Relaxed structures: BiTe3

In BiTe3, every Bi atom was replaced by As, In or Sb. Each began in the structure of BiTe3, and the atoms and the lattice relaxed within its symmetry.

AsTe3 (R3m), unstable to distortion according to a learned potential, relaxed in PBEsol (VASP):
{"group": "R3m", "cell": {"a": 3.998, "c": 23.815}, "sites": [["As", "3a", 0, 0, 0.3932], ["Te", "3a", 0, 0, 0.2229], ["Te", "3a", 0, 0, 0.7987], ["Te", "3a", 0, 0, 0.9837]]}

InTe3 (R3m), unstable to distortion according to a learned potential, relaxed in PBEsol (VASP):
{"group": "R3m", "cell": {"a": 4.126, "c": 24.084}, "sites": [["In", "3a", 0, 0, 0.6085], ["Te", "3a", 0, 0, 0.0172], ["Te", "3a", 0, 0, 0.1978], ["Te", "3a", 0, 0, 0.778]]}

SbTe3 (R3m), unstable to distortion according to a learned potential, relaxed in PBEsol (VASP):
{"group": "R3m", "cell": {"a": 4.12, "c": 24.625}, "sites": [["Sb", "3a", 0, 0, 0.6071], ["Te", "3a", 0, 0, 0.0209], ["Te", "3a", 0, 0, 0.1969], ["Te", "3a", 0, 0, 0.7767]]}

SbTe3 (R3m), held on the lattice of BiTe3, relaxed in PBEsol (VASP):
{"group": "R3m", "cell": {"a": 4.183, "c": 24.927}, "sites": [["Sb", "3a", 0, 0, 0.6071], ["Te", "3a", 0, 0, 0.0205], ["Te", "3a", 0, 0, 0.1972], ["Te", "3a", 0, 0, 0.7768]]}
